Relaxed structures: SnGe2Si5

In SnGe2Si5, one Si atom in 30 (site 4 of 5) was replaced by B or P. All runs used one cell of 48 atoms, in which the atoms and the lattice relaxed.

SnGe2Si5 (P1), relaxed in r2SCAN (our DFT code):
48
Lattice="-2.3098 -7.9647 6.5076 -6.9171 7.9648 0.0044 -4.6068 -7.9643 -6.5026" pbc="T T T"
Si -5.766 -5.974 -5.715
Ge -6.914 -3.983 -4.989
Ge -10.366 -1.991 -4.883
Sn -6.912 -11.946 -2.407
Sn -6.912 -7.964 -2.407
Si -10.374 -5.973 -2.403
Si -3.457 -5.973 -2.407
Sn -6.912 -3.982 -2.407
Si -10.374 -1.99 -2.403
Si -3.457 -1.991 -2.408
Sn -6.913 0.001 -2.407
Si -11.415 -7.964 -1.578
Si -4.499 -7.964 -1.582
Si -11.416 -3.982 -1.578
Si -4.499 -3.982 -1.582
Si -4.499 0.001 -1.583
Si -8.192 -9.955 -1.538
Si -8.192 -5.973 -1.538
Si -8.192 -1.991 -1.538
Si -1.275 -1.991 -1.543
Si -8.192 1.992 -1.538
Si -8.076 -9.956 0.793
Si -11.518 -7.964 0.79
Si -4.601 -7.965 0.786
Si -8.076 -5.974 0.793
Si -11.518 -3.982 0.79
Si -4.602 -3.982 0.786
Si -8.076 -1.992 0.792
Si -1.159 -1.992 0.788
Si -4.602 0 0.786
Si -8.076 1.991 0.792
Si -4.602 3.982 0.786
Ge -9.224 -7.965 1.519
Ge -9.224 -3.983 1.519
Ge -2.307 -3.983 1.514
Ge -9.224 0 1.518
Ge -2.308 -0.001 1.514
Ge -5.759 -9.956 1.62
Ge -12.676 -5.973 1.625
Ge -5.759 -5.974 1.62
Ge -5.759 -1.991 1.62
Ge -5.759 1.991 1.62
Si -5.767 -5.973 4.1
Sn -9.222 -3.982 4.1
Si -5.767 -1.991 4.1
Sn -9.223 0 4.1
Si -6.809 -3.982 4.925
Si -3.585 -5.973 4.965

SnGe2Si5 (P1), relaxed in PBEsol (our DFT code):
48
Lattice="-2.3034 -7.9513 6.4924 -6.9028 7.9515 0.0028 -4.5985 -7.9509 -6.4889" pbc="T T T"
Si -5.753 -5.964 -5.701
Ge -6.9 -3.976 -4.98
Ge -10.345 -1.988 -4.874
Sn -6.898 -11.926 -2.401
Sn -6.898 -7.95 -2.401
Si -10.355 -5.962 -2.402
Si -3.453 -5.963 -2.405
Sn -6.898 -3.975 -2.401
Si -10.356 -1.987 -2.402
Si -3.453 -1.987 -2.405
Sn -6.898 0.001 -2.401
Si -11.39 -7.95 -1.577
Si -4.487 -7.95 -1.58
Si -11.39 -3.974 -1.578
Si -4.487 -3.975 -1.581
Si -4.487 0.001 -1.581
Si -8.178 -9.938 -1.535
Si -8.178 -5.963 -1.535
Si -8.178 -1.987 -1.535
Si -1.276 -1.987 -1.538
Si -8.179 1.989 -1.536
Si -8.056 -9.94 0.791
Si -11.495 -7.951 0.786
Si -4.592 -7.951 0.783
Si -8.057 -5.964 0.791
Si -11.495 -3.975 0.786
Si -4.592 -3.976 0.782
Si -8.057 -1.989 0.791
Si -1.154 -1.989 0.788
Si -4.593 0 0.782
Si -8.057 1.987 0.791
Si -4.593 3.976 0.782
Ge -9.204 -7.952 1.512
Ge -9.204 -3.976 1.512
Ge -2.301 -3.977 1.509
Ge -9.204 -0.001 1.512
Ge -2.302 -0.001 1.509
Ge -5.746 -9.939 1.615
Ge -12.648 -5.963 1.618
Ge -5.746 -5.963 1.615
Ge -5.746 -1.988 1.615
Ge -5.746 1.988 1.615
Si -5.757 -5.963 4.087
Sn -9.202 -3.975 4.091
Si -5.757 -1.987 4.087
Sn -9.202 0.001 4.091
Si -6.791 -3.975 4.912
Si -3.58 -5.963 4.954

SnGe2Si5 (P1), relaxed in HSE06 (our DFT code):
48
Lattice="-2.3098 -7.9616 6.506 -6.9143 7.9616 0.0054 -4.6069 -7.9637 -6.5041" pbc="T T T"
Si -5.764 -5.973 -5.718
Ge -6.914 -3.982 -4.989
Ge -10.364 -1.992 -4.881
Sn -6.912 -11.945 -2.41
Sn -6.911 -7.964 -2.41
Si -10.372 -5.974 -2.402
Si -3.457 -5.973 -2.407
Sn -6.911 -3.983 -2.409
Si -10.372 -1.992 -2.402
Si -3.457 -1.992 -2.406
Sn -6.91 -0.001 -2.408
Si -11.415 -7.964 -1.579
Si -4.5 -7.963 -1.583
Si -11.415 -3.983 -1.578
Si -4.5 -3.982 -1.583
Si -4.499 -0.001 -1.582
Si -8.188 -9.954 -1.542
Si -8.188 -5.973 -1.542
Si -8.188 -1.992 -1.541
Si -1.272 -1.991 -1.545
Si -8.187 1.989 -1.541
Si -8.074 -9.953 0.788
Si -11.518 -7.963 0.788
Si -4.603 -7.962 0.784
Si -8.073 -5.972 0.789
Si -11.518 -3.982 0.789
Si -4.602 -3.981 0.784
Si -8.073 -1.991 0.79
Si -1.158 -1.99 0.785
Si -4.602 0 0.785
Si -8.073 1.99 0.79
Si -4.602 3.981 0.786
Ge -9.224 -7.962 1.517
Ge -9.223 -3.981 1.518
Ge -2.308 -3.981 1.514
Ge -9.223 0 1.518
Ge -2.308 0.001 1.514
Ge -5.759 -9.953 1.62
Ge -12.673 -5.973 1.625
Ge -5.758 -5.972 1.621
Ge -5.758 -1.991 1.621
Ge -5.757 1.99 1.622
Si -5.766 -5.972 4.101
Sn -9.22 -3.982 4.098
Si -5.766 -1.991 4.101
Sn -9.219 -0.001 4.099
Si -6.809 -3.982 4.925
Si -3.582 -5.972 4.961

SnGe2Si5 (P1), relaxed in LDA (CP2K):
48
Lattice="-2.2768 -7.8703 6.4233 -6.8258 7.8704 0.0018 -4.5485 -7.8701 -6.4212" pbc="T T T"
Si -5.691 -5.903 -5.639
Ge -6.824 -3.936 -4.92
Ge -10.23 -1.968 -4.826
Sn -6.825 -11.804 -2.379
Sn -6.825 -7.869 -2.379
Si -10.239 -5.902 -2.382
Si -3.413 -5.902 -2.383
Sn -6.825 -3.934 -2.379
Si -10.239 -1.967 -2.382
Si -3.413 -1.967 -2.384
Sn -6.825 0.001 -2.379
Si -11.271 -7.87 -1.566
Si -4.445 -7.87 -1.568
Si -11.271 -3.934 -1.566
Si -4.445 -3.935 -1.568
Si -4.446 0.001 -1.568
Si -8.078 -9.837 -1.525
Si -8.078 -5.902 -1.525
Si -8.078 -1.967 -1.525
Si -1.252 -1.967 -1.527
Si -8.078 1.969 -1.525
Si -7.968 -9.839 0.784
Si -11.367 -7.87 0.778
Si -4.541 -7.87 0.776
Si -7.968 -5.904 0.784
Si -11.367 -3.935 0.778
Si -4.541 -3.935 0.776
Si -7.968 -1.968 0.784
Si -1.142 -1.969 0.782
Si -4.541 0 0.776
Si -7.968 1.967 0.784
Si -4.541 3.935 0.776
Ge -9.101 -7.871 1.503
Ge -9.101 -3.936 1.503
Ge -2.276 -3.936 1.501
Ge -9.101 -0.001 1.503
Ge -2.276 -0.001 1.501
Ge -5.682 -9.838 1.596
Ge -12.507 -5.903 1.598
Ge -5.682 -5.903 1.596
Ge -5.682 -1.968 1.596
Ge -5.682 1.967 1.596
Si -5.69 -5.902 4.04
Sn -9.102 -3.934 4.044
Si -5.69 -1.967 4.04
Sn -9.102 0.001 4.044
Si -3.529 -5.902 4.896
Si -6.722 -3.935 4.856

B substituting for Si (site 4 of 5) in SnGe2Si5 (P1), 1 in 30, relaxed in r2SCAN (our DFT code):
48
Lattice="-2.3059 -7.9112 6.4601 -6.8688 7.9067 0.0119 -4.5883 -7.9242 -6.4678" pbc="T T T"
Si -5.737 -5.944 -5.697
Ge -6.882 -3.964 -4.963
Ge -10.368 -1.991 -4.915
Sn -6.873 -7.94 -2.43
Si -10.342 -5.96 -2.397
Si -3.431 -5.947 -2.392
Sn -6.84 -3.95 -2.389
Si -10.335 -1.992 -2.434
Sn -6.827 0.004 -2.39
Si -3.188 -1.988 -2.285
Si -11.422 -7.938 -1.586
Si -4.479 -7.924 -1.577
Si -11.35 -3.967 -1.569
Si -4.418 -3.932 -1.575
Si -4.416 -0.043 -1.572
Si -8.151 -9.919 -1.522
Si -8.154 -5.944 -1.533
Si -8.16 -1.97 -1.543
B -1.297 -1.978 -1.517
Si -8.12 1.997 -1.518
Si -1.17 -1.978 0.508
Si -8 -9.902 0.811
Si -11.467 -7.935 0.771
Si -4.579 -7.931 0.783
Si -8.038 -5.932 0.804
Si -11.45 -3.961 0.79
Si -4.578 -3.971 0.778
Si -8.042 -1.984 0.792
Si -4.574 0.003 0.78
Si -8.039 1.959 0.815
Si -4.579 3.963 0.777
Ge -2.279 -3.915 1.447
Ge -9.183 -7.926 1.497
Ge -2.274 -0.035 1.452
Ge -12.605 -5.947 1.609
Ge -5.732 -5.947 1.61
Ge -9.186 -3.954 1.573
Ge -5.726 -1.983 1.608
Ge -9.184 -0.02 1.577
Ge -5.727 1.981 1.611
Ge -5.696 -9.9 1.68
Sn -2.283 -3.972 4.025
Si -5.77 -5.929 4.073
Si -5.747 -1.984 4.081
Sn -9.305 -3.766 4.172
Sn -9.305 -0.206 4.169
Si -3.576 -5.96 4.901
Si -6.839 -3.944 4.879

B substituting for Si (site 4 of 5) in SnGe2Si5 (P1), 1 in 30, relaxed in PBEsol (our DFT code):
48
Lattice="-2.3013 -7.8966 6.4444 -6.8536 7.8913 0.0114 -4.5799 -7.9101 -6.4529" pbc="T T T"
Si -5.724 -5.933 -5.683
Ge -6.87 -3.957 -4.953
Ge -10.354 -1.988 -4.908
Sn -6.859 -7.926 -2.425
Si -10.324 -5.95 -2.394
Si -3.426 -5.938 -2.388
Sn -6.824 -3.943 -2.381
Si -10.317 -1.99 -2.435
Sn -6.809 0.002 -2.383
Si -3.172 -1.985 -2.278
Si -11.403 -7.923 -1.587
Si -4.469 -7.91 -1.574
Si -11.324 -3.959 -1.566
Si -4.404 -3.923 -1.573
Si -4.401 -0.048 -1.57
Si -8.138 -9.903 -1.517
Si -8.14 -5.933 -1.53
Si -8.148 -1.965 -1.54
B -1.291 -1.974 -1.518
Si -8.103 1.991 -1.515
Si -1.166 -1.973 0.496
Si -7.979 -9.885 0.813
Si -11.447 -7.922 0.767
Si -4.569 -7.92 0.781
Si -8.019 -5.922 0.804
Si -11.427 -3.955 0.789
Si -4.57 -3.965 0.776
Si -8.025 -1.982 0.792
Si -4.565 0.003 0.778
Si -8.022 1.954 0.815
Si -4.57 3.957 0.773
Ge -2.273 -3.903 1.44
Ge -2.267 -0.037 1.445
Ge -9.165 -7.914 1.491
Ge -12.579 -5.937 1.604
Ge -5.718 -5.939 1.606
Ge -9.166 -3.949 1.573
Ge -5.714 -1.98 1.602
Ge -9.163 -0.02 1.577
Ge -5.715 1.978 1.605
Ge -5.683 -9.882 1.683
Sn -2.276 -3.964 4.014
Si -5.762 -5.917 4.062
Si -5.739 -1.98 4.07
Sn -9.291 -3.756 4.167
Sn -9.29 -0.209 4.165
Si -3.57 -5.948 4.886
Si -6.828 -3.937 4.864

B substituting for Si (site 4 of 5) in SnGe2Si5 (P1), 1 in 30, relaxed in HSE06 (our DFT code):
48
Lattice="-2.306 -7.9043 6.4624 -6.8843 7.9033 0.0107 -4.5834 -7.9066 -6.4551" pbc="T T T"
Si -5.734 -5.928 -5.684
Ge -6.888 -3.951 -4.954
Ge -10.38 -1.977 -4.905
Sn -6.872 -7.922 -2.418
Si -10.349 -5.941 -2.381
Si -3.428 -5.934 -2.381
Sn -6.841 -3.938 -2.379
Si -10.344 -1.977 -2.423
Sn -6.83 0.011 -2.383
Si -3.186 -1.978 -2.277
Si -11.432 -7.918 -1.575
Si -4.479 -7.91 -1.569
Si -11.362 -3.951 -1.56
Si -4.42 -3.921 -1.57
Si -4.42 -0.04 -1.57
Si -8.153 -9.901 -1.51
Si -8.159 -5.93 -1.525
Si -8.169 -1.96 -1.538
B -1.296 -1.976 -1.518
Si -8.13 2.001 -1.516
Si -1.168 -1.974 0.506
Si -7.999 -9.885 0.824
Si -11.477 -7.916 0.782
Si -4.579 -7.919 0.791
Si -8.04 -5.92 0.813
Si -4.581 -3.962 0.783
Si -11.462 -3.946 0.8
Si -8.048 -1.977 0.797
Si -4.581 0.007 0.782
Si -8.049 1.963 0.818
Si -4.59 3.964 0.776
Ge -2.281 -3.909 1.449
Ge -9.191 -7.912 1.506
Ge -2.281 -0.037 1.451
Ge -12.618 -5.93 1.62
Ge -5.734 -5.938 1.617
Ge -9.196 -3.944 1.58
Ge -5.733 -1.977 1.612
Ge -9.197 -0.015 1.58
Ge -5.737 1.982 1.612
Ge -5.696 -9.885 1.693
Sn -2.283 -3.967 4.028
Si -5.775 -5.916 4.082
Si -5.754 -1.977 4.087
Sn -9.315 -3.752 4.179
Sn -9.319 -0.202 4.174
Si -3.579 -5.956 4.902
Si -6.851 -3.936 4.881

B substituting for Si (site 4 of 5) in SnGe2Si5 (P1), 1 in 30, relaxed in LDA (CP2K):
48
Lattice="-2.2717 -7.8186 6.3762 -6.7773 7.8144 0.0082 -4.5299 -7.8312 -6.3868" pbc="T T T"
Si -5.663 -5.873 -5.623
Ge -6.794 -3.916 -4.896
Ge -10.237 -1.967 -4.858
Sn -6.784 -7.848 -2.405
Si -10.206 -5.89 -2.374
Si -3.387 -5.877 -2.366
Sn -6.751 -3.902 -2.363
Si -10.199 -1.968 -2.413
Sn -6.738 0.004 -2.365
Si -3.137 -1.965 -2.257
Si -11.279 -7.844 -1.575
Si -4.426 -7.831 -1.561
Si -11.205 -3.919 -1.556
Si -4.364 -3.882 -1.561
Si -4.361 -0.047 -1.558
Si -8.034 -9.804 -1.51
Si -8.037 -5.874 -1.522
B -1.263 -1.956 -1.51
Si -8.045 -1.945 -1.531
Si -8.003 1.973 -1.507
Si -1.153 -1.954 0.495
Si -7.89 -9.786 0.803
Si -11.316 -7.842 0.759
Si -4.519 -7.84 0.775
Si -7.928 -5.862 0.794
Si -11.299 -3.914 0.779
Si -4.518 -3.925 0.769
Si -7.934 -1.961 0.783
Si -4.514 0.004 0.771
Si -7.933 1.936 0.805
Si -4.52 3.919 0.767
Ge -2.246 -3.865 1.432
Ge -2.242 -0.037 1.437
Ge -9.059 -7.834 1.479
Ge -12.437 -5.877 1.583
Ge -5.653 -5.879 1.587
Ge -9.062 -3.909 1.557
Ge -5.649 -1.959 1.584
Ge -9.06 -0.019 1.561
Ge -5.651 1.959 1.587
Ge -5.619 -9.784 1.662
Si -5.693 -5.859 4.016
Sn -2.251 -3.925 3.969
Si -5.67 -1.961 4.024
Sn -9.182 -3.722 4.114
Sn -9.183 -0.202 4.111
Si -3.516 -5.891 4.83
Si -6.754 -3.898 4.81

P substituting for Si (site 4 of 5) in SnGe2Si5 (P1), 1 in 30, relaxed in r2SCAN (our DFT code):
48
Lattice="-2.3113 -7.9367 6.4981 -6.904 7.9374 0.0115 -4.6063 -7.95 -6.5086" pbc="T T T"
Si -5.76 -5.956 -5.719
Ge -6.912 -3.976 -4.992
Ge -10.355 -1.996 -4.899
Sn -6.897 -11.922 -2.435
Sn -6.902 -7.959 -2.427
Si -10.367 -5.963 -2.404
Si -3.458 -5.968 -2.412
Sn -6.891 -3.963 -2.413
Si -10.372 -1.992 -2.41
Si -3.437 -1.989 -2.388
Sn -6.883 -0.001 -2.416
Si -11.394 -7.961 -1.565
Si -4.498 -7.949 -1.586
Si -11.398 -3.978 -1.579
Si -4.475 -3.981 -1.57
Si -4.474 0.002 -1.562
Si -8.181 -9.942 -1.538
Si -8.18 -5.961 -1.548
Si -8.189 -1.98 -1.55
P -1.274 -1.987 -1.541
Si -8.194 1.973 -1.512
Si -8.066 -9.933 0.792
Si -11.509 -7.946 0.788
Si -4.614 -7.942 0.772
Si -8.071 -5.962 0.785
Si -11.516 -3.979 0.778
Si -4.609 -3.975 0.783
Si -8.063 -1.99 0.778
Si -1.17 -1.986 0.764
Si -4.605 -0.001 0.79
Si -8.064 1.971 0.814
Si -4.596 3.966 0.798
Ge -9.219 -7.947 1.503
Ge -9.23 -3.964 1.494
Ge -2.318 -3.976 1.485
Ge -9.234 -0.025 1.505
Ge -2.313 0.007 1.489
Ge -5.743 -9.93 1.617
Ge -12.663 -5.962 1.619
Ge -5.763 -5.959 1.613
Ge -5.755 -1.988 1.621
Ge -5.751 1.982 1.631
Si -5.785 -5.945 4.089
Sn -9.208 -3.997 4.085
Si -5.752 -1.983 4.101
Sn -9.204 0.025 4.093
Si -6.799 -3.949 4.943
Si -3.611 -5.946 4.962

P substituting for Si (site 4 of 5) in SnGe2Si5 (P1), 1 in 30, relaxed in PBEsol (our DFT code):
48
Lattice="-2.3066 -7.9223 6.4824 -6.8898 7.9231 0.0116 -4.5981 -7.9368 -6.4948" pbc="T T T"
Si -5.746 -5.945 -5.706
Ge -6.899 -3.97 -4.982
Ge -10.337 -1.993 -4.89
Sn -6.881 -11.902 -2.432
Sn -6.888 -7.947 -2.423
Si -10.349 -5.953 -2.402
Si -3.453 -5.959 -2.41
Sn -6.875 -3.954 -2.406
Si -10.355 -1.989 -2.41
Si -3.429 -1.986 -2.383
Sn -6.865 0 -2.41
Si -11.369 -7.947 -1.563
Si -4.488 -7.936 -1.584
Si -11.372 -3.972 -1.577
Si -4.461 -3.976 -1.566
Si -4.46 0.002 -1.558
Si -8.167 -9.927 -1.534
Si -8.165 -5.95 -1.546
Si -8.176 -1.975 -1.548
P -1.27 -1.983 -1.539
Si -8.18 1.967 -1.506
Si -8.047 -9.916 0.792
Si -11.488 -7.933 0.785
Si -4.608 -7.928 0.769
Si -8.054 -5.952 0.782
Si -11.495 -3.972 0.775
Si -4.603 -3.969 0.781
Si -8.044 -1.988 0.776
Si -1.167 -1.982 0.761
Si -4.598 -0.001 0.789
Si -8.046 1.965 0.816
Si -4.588 3.959 0.798
Ge -9.2 -7.934 1.495
Ge -9.211 -3.958 1.487
Ge -2.315 -3.97 1.477
Ge -9.216 -0.027 1.5
Ge -2.308 0.007 1.482
Ge -5.731 -9.913 1.614
Ge -12.637 -5.953 1.614
Ge -5.753 -5.949 1.609
Ge -5.743 -1.985 1.617
Ge -5.739 1.979 1.628
Si -5.778 -5.932 4.076
Sn -9.191 -3.99 4.077
Si -5.741 -1.98 4.089
Sn -9.185 0.026 4.086
Si -6.784 -3.94 4.932
Si -3.608 -5.933 4.95

P substituting for Si (site 4 of 5) in SnGe2Si5 (P1), 1 in 30, relaxed in HSE06 (our DFT code):
48
Lattice="-2.3034 -7.9374 6.4967 -6.8911 7.9345 0.0032 -4.6148 -7.9552 -6.5213" pbc="T T T"
Si -5.764 -5.96 -5.735
Ge -6.914 -3.98 -5.004
Ge -10.351 -2.001 -4.916
Sn -6.899 -11.93 -2.451
Sn -6.902 -7.967 -2.442
Si -10.362 -5.972 -2.42
Si -3.46 -5.973 -2.418
Sn -6.888 -3.971 -2.425
Si -10.364 -2 -2.425
Si -3.434 -1.994 -2.393
Sn -6.877 -0.009 -2.428
Si -8.179 -9.951 -1.553
Si -11.388 -7.969 -1.585
Si -4.501 -7.954 -1.596
Si -8.175 -5.969 -1.562
Si -11.39 -3.986 -1.598
Si -4.474 -3.986 -1.577
Si -8.182 -1.987 -1.562
Si -4.47 -0.002 -1.569
P -1.273 -1.99 -1.544
Si -8.184 1.965 -1.524
Si -8.061 -9.937 0.776
Si -11.499 -7.952 0.767
Si -4.612 -7.944 0.76
Si -8.063 -5.965 0.77
Si -11.503 -3.984 0.758
Si -4.605 -3.977 0.774
Si -8.052 -1.994 0.764
Si -1.167 -1.985 0.757
Si -4.598 -0.002 0.782
Si -8.052 1.967 0.801
Si -4.587 3.966 0.791
Ge -9.21 -7.95 1.489
Ge -9.219 -3.967 1.481
Ge -2.316 -3.976 1.482
Ge -9.221 -0.029 1.494
Ge -2.308 0.009 1.487
Ge -5.74 -9.932 1.607
Ge -12.649 -5.968 1.602
Ge -5.757 -5.96 1.606
Ge -5.747 -1.989 1.614
Ge -5.741 1.982 1.625
Si -5.775 -5.948 4.083
Sn -9.195 -4.002 4.074
Si -5.74 -1.987 4.096
Sn -9.188 0.017 4.082
Si -6.788 -3.952 4.935
Si -3.602 -5.948 4.959

P substituting for Si (site 4 of 5) in SnGe2Si5 (P1), 1 in 30, relaxed in LDA (CP2K):
48
Lattice="-2.2791 -7.8417 6.412 -6.8115 7.8426 0.0103 -4.548 -7.8571 -6.4273" pbc="T T T"
Si -5.684 -5.886 -5.644
Ge -6.822 -3.93 -4.923
Ge -10.219 -1.974 -4.841
Sn -6.808 -11.781 -2.411
Sn -6.813 -7.866 -2.402
Si -10.231 -5.893 -2.382
Si -3.413 -5.899 -2.388
Sn -6.802 -3.916 -2.387
Si -10.236 -1.97 -2.388
Si -3.395 -1.966 -2.364
Sn -6.793 -0.002 -2.39
Si -11.25 -7.867 -1.553
Si -4.446 -7.856 -1.572
Si -11.253 -3.932 -1.566
Si -4.421 -3.936 -1.554
Si -8.065 -9.826 -1.527
Si -8.063 -5.891 -1.536
Si -8.073 -1.957 -1.537
P -1.249 -1.963 -1.526
Si -4.419 0.002 -1.546
Si -8.077 1.947 -1.499
Si -7.958 -9.816 0.782
Si -11.358 -7.852 0.776
Si -4.555 -7.847 0.762
Si -7.963 -5.892 0.775
Si -11.365 -3.933 0.767
Si -4.551 -3.928 0.775
Si -7.954 -1.968 0.769
Si -1.153 -1.962 0.761
Si -4.546 -0.001 0.782
Si -7.955 1.946 0.806
Si -4.536 3.918 0.79
Ge -9.096 -7.853 1.485
Ge -9.107 -3.919 1.477
Ge -2.288 -3.931 1.469
Ge -9.111 -0.026 1.49
Ge -2.282 0.008 1.474
Ge -5.666 -9.813 1.592
Ge -12.494 -5.893 1.593
Ge -5.686 -5.889 1.589
Ge -5.678 -1.965 1.597
Ge -5.674 1.959 1.608
Si -5.709 -5.873 4.028
Sn -9.087 -3.95 4.028
Si -5.675 -1.959 4.04
Sn -9.082 0.026 4.036
Si -3.554 -5.873 4.891
Si -6.714 -3.901 4.873
